Relaxed structures: HfMoN2O2

Films of HfMoN2O2 with (110) faces were cut to different thicknesses. Each has the bulk's composition, and bare surfaces. Indices refer to the conventional cell of the ordered crystal (C2/m). The in-plane lattice was held at the bulk's, and all atoms relaxed.

HfMoN2O2 (C2/m), relaxed in PBEsol (VASP):
{"group": "C2/m", "cell": {"a": 12.919, "b": 3.909, "c": 6.772, "beta": 106.83}, "sites": [["Hf", "4i", 0.2004, 0.5, 0.8078], ["Mo", "4i", 0.0979, 0.5, 0.2115], ["N", "4i", 0.0467, 0.5, 0.8561], ["N", "4i", 0.2474, 0.5, 0.1441], ["O", "4i", 0.1236, 0, 0.1988], ["O", "4i", 0.1402, 0.5, 0.4883]]}

The (110) surface of HfMoN2O2 (C2/m), 3.7 Å film, relaxed in r2SCAN (VASP):
12
Lattice="6.8345 -0.0021 0 -1.8896 6.4957 0 0 0 15.8061" pbc="T T F"
O 0.906 1.753 6.414
N 4.925 3.058 6.993
Hf 0.216 3.574 7.304
O 2.237 4.304 7.279
N -0.872 5.368 7.552
Mo 0.968 0.764 7.92
Mo 3.977 4.549 7.886
N 3.927 6.441 8.254
O 2.708 1.01 8.527
Hf 4.73 1.739 8.502
N 0.02 2.255 8.814
O 4.04 3.561 9.393

The (110) surface of HfMoN2O2 (C2/m), 3.7 Å film, relaxed in PBEsol (VASP):
12
Lattice="6.7706 0.0001 0 -1.8698 6.4844 0 0 0 15.8061" pbc="T T F"
O 0.897 1.759 6.405
N 4.873 3.046 7
Hf 0.211 3.557 7.287
O 2.218 4.32 7.269
N -0.886 5.362 7.5
Mo 0.958 0.759 7.91
Mo 3.943 4.547 7.896
N 3.917 6.428 8.306
O 2.683 0.986 8.537
Hf 4.69 1.749 8.519
N 0.028 2.26 8.806
O 4.004 3.548 9.401

The (110) surface of HfMoN2O2 (C2/m), 7.5 Å film, relaxed in r2SCAN (VASP):
24
Lattice="6.8345 -0.0021 0 -1.8896 6.4957 0 0 0 19.5335" pbc="T T F"
O 0.708 2.418 6.459
N -0.364 6.047 6.571
Mo 1.165 0.938 7.507
Hf 0.112 4.04 7.589
N 4.756 3.763 7.765
N 5.986 0.188 7.872
O 1.968 4.716 7.932
O 2.855 1.369 8.189
Mo 3.664 5.023 8.465
Hf 4.798 1.789 8.599
N 0.093 2.531 8.978
O -0.535 5.639 9.218
O 3.591 4.99 10.316
N 4.853 1.602 10.555
Hf 0.148 2.344 10.935
Mo -0.607 5.606 11.068
O 2.091 2.764 11.344
O 1.088 5.913 11.601
N -1.041 3.945 11.661
N 0.189 0.37 11.769
Hf 4.834 0.093 11.944
Mo 3.78 3.195 12.026
N 3.42 4.582 12.963
O 4.238 1.715 13.074

The (110) surface of HfMoN2O2 (C2/m), 7.5 Å film, relaxed in PBEsol (VASP):
24
Lattice="6.7706 0.0001 0 -1.8698 6.4844 0 0 0 19.5335" pbc="T T F"
O 0.714 2.441 6.448
N -0.368 6.039 6.581
Mo 1.132 0.963 7.505
Hf 0.1 4.058 7.579
N 4.701 3.759 7.759
N 5.928 0.211 7.865
O 1.948 4.732 7.989
O 2.81 1.37 8.211
Mo 3.648 5.036 8.488
Hf 4.749 1.801 8.61
N 0.089 2.521 8.962
O -0.568 5.609 9.194
O 3.599 5.004 10.339
N 4.812 1.607 10.571
Hf 0.151 2.327 10.924
Mo -0.617 5.576 11.045
O 2.091 2.758 11.322
O 1.083 5.88 11.545
N -1.028 3.917 11.668
N 0.2 0.369 11.775
Hf 4.801 0.07 11.955
Mo 3.769 3.165 12.028
N 3.399 4.573 12.953
O 4.187 1.687 13.085

The (110) surface of HfMoN2O2 (C2/m), 11.2 Å film, relaxed in r2SCAN (VASP):
36
Lattice="6.8345 -0.0021 0 -1.8896 6.4957 0 0 0 23.2609" pbc="T T F"
O 0.774 1.841 6.397
N 4.813 3.541 7.018
Hf 0.118 3.624 7.144
O 2.025 4.432 7.232
N -0.353 5.743 7.193
Mo 3.683 4.728 7.844
Mo 1.079 0.743 7.861
N 5.818 0.073 8.033
O 2.78 1.371 8.4
Hf 4.696 1.883 8.668
N -0.07 2.669 8.828
O 3.819 3.879 9.449
O 0.883 0.368 10.08
N 4.869 1.819 10.72
Hf 0.193 2.445 10.862
O 2.123 3.049 11.275
N -0.768 4.206 11.388
Mo 3.861 3.467 11.565
Mo -0.804 5.981 11.696
N 3.825 5.242 11.873
O 0.934 6.4 11.986
Hf 4.753 0.508 12.399
N 0.077 1.134 12.541
O 4.063 2.585 13.181
O -0.762 5.57 13.812
N 5.016 0.283 14.433
Hf 0.25 1.07 14.593
O 2.166 1.582 14.861
N 5.963 2.877 15.228
Mo 3.867 2.209 15.4
Mo -0.627 4.72 15.417
O 1.032 5.016 16.029
N 3.409 3.705 16.068
Hf 2.938 5.824 16.117
N 5.078 5.905 16.243
O 4.172 1.112 16.864

The (110) surface of HfMoN2O2 (C2/m), 11.2 Å film, relaxed in PBEsol (VASP):
36
Lattice="6.7706 0.0001 0 -1.8698 6.4844 0 0 0 23.2609" pbc="T T F"
O 0.801 1.786 6.403
N 4.808 3.439 7.015
Hf 0.157 3.577 7.155
O 2.078 4.423 7.219
N -0.387 5.651 7.273
Mo 3.733 4.722 7.822
Mo 1.04 0.71 7.887
N 5.761 0.103 8.047
O 2.74 1.34 8.426
Hf 4.653 1.876 8.65
N -0.028 2.635 8.839
O 3.815 3.907 9.427
O 0.867 0.34 10.072
N 4.817 1.831 10.722
Hf 0.205 2.453 10.875
O 2.132 3.057 11.243
N -0.787 4.171 11.403
Mo 3.879 3.454 11.571
Mo -0.848 5.98 11.69
N 3.818 5.263 11.858
O 0.899 6.377 12.018
Hf 4.696 0.496 12.386
N 0.084 1.118 12.539
O 4.034 2.609 13.189
O -0.784 5.527 13.834
N 4.928 0.315 14.422
Hf 0.248 1.073 14.611
O 2.16 1.609 14.835
N 5.911 2.847 15.214
Mo 3.861 2.239 15.373
Mo -0.702 4.712 15.439
N 3.418 3.783 15.988
O 0.953 5.01 16.041
Hf 2.874 5.857 16.106
N 4.993 5.995 16.246
O 4.1 1.164 16.858
